MoFeCo (Cmcm)

The starting structure is that of Fe2Mo (Cmcm), with the Fe on one of its sites replaced by Co.

Method
VASP relaxed the atoms and the lattice in PBE, with PBE PAW potentials (Fe_pv, Co, Mo_pv), a 520 eV cutoff, Gaussian smearing of 0.1 eV and 7×7×4 k-points along the computed cell's own vectors. The spins are collinear and spin–orbit coupling is left out, so no moment has an orbital part. An atom's moment is the part within a sphere round it, so the atoms' moments needn't add up to the cell's. In a test, such moments on V to Ni lay typically 0.2 to 0.4 μB from measured ordered moments. In a test, a search of spin orders like the one below ended with antiparallel spins for three in four known antiferromagnets, and with parallel ones for seven in eight ferromagnets.

Computing times, on virtual CPUs of a shared Intel Xeon server
Method | k-points | Work | Runs | Total CPU time
PBE (VASP) | 7×7×4 | 1 cell of 12 atoms, relaxed | 7 | 14 h
A total includes any relaxation, mostly from another method's geometry, and further runs for band edges, spin states, other properties or references, whose cells and meshes can differ.

The PBE formation energy is against the pure elements, each relaxed by the same method, and has no fitted corrections. In a test on known compounds, such values lay typically 0.05 eV per atom from measured enthalpies, and over 0.18 in one case of ten. It doesn't show whether the crystal is stable against other compounds.

Structure
The crystal is orthorhombic (Cmcm). Its 12-atom cell in JSON:
{"lattice_angstrom": [[2.3624, -4.0324, 0.0], [2.3624, 4.0324, 0.0], [0.0, 0.0, 7.6342]], "species": ["Fe", "Fe", "Fe", "Fe", "Co", "Co", "Co", "Co", "Mo", "Mo", "Mo", "Mo"], "fractional": [[0.8324, 0.1676, 0.75], [0.1676, 0.8324, 0.25], [0.0, 0.0, 0.0], [0.0, 0.0, 0.5], [0.3404, 0.1674, 0.75], [0.8326, 0.6596, 0.75], [0.6596, 0.8326, 0.25], [0.1674, 0.3404, 0.25], [0.6668, 0.3332, 0.4343], [0.3332, 0.6668, 0.5657], [0.3332, 0.6668, 0.9343], [0.6668, 0.3332, 0.0657]]}

Spin moments in μB, in the same order of atoms:
PBE: 1.60 1.60 1.06 1.06 0.46 0.46 0.46 0.46 −0.11 −0.11 −0.11 −0.11

Results
Net spin moment of the 12-atom cell: PBE gives 6.72 μB
Formation energy: PBE gives 0.001 eV/atom
Volume: PBE gives 12.12 Å³ per atom

In PBE the state given has parallel spins, and no gap or one of under 0.1 eV. Its spins started with sizes of 3 μB on Fe and 2.5 μB on Co. The crystal was first relaxed from a start with parallel spins, and two other patterns of signs were then tried at that geometry. The first state is the one given. The nearest other had antiparallel spins that cancel, and lay 6 meV per atom of Co or Fe above it. So small a difference leaves the true order open. The relaxation kept the symmetry of the atoms and their starting spins. Any distortions of under 0.02 Å were then averaged out.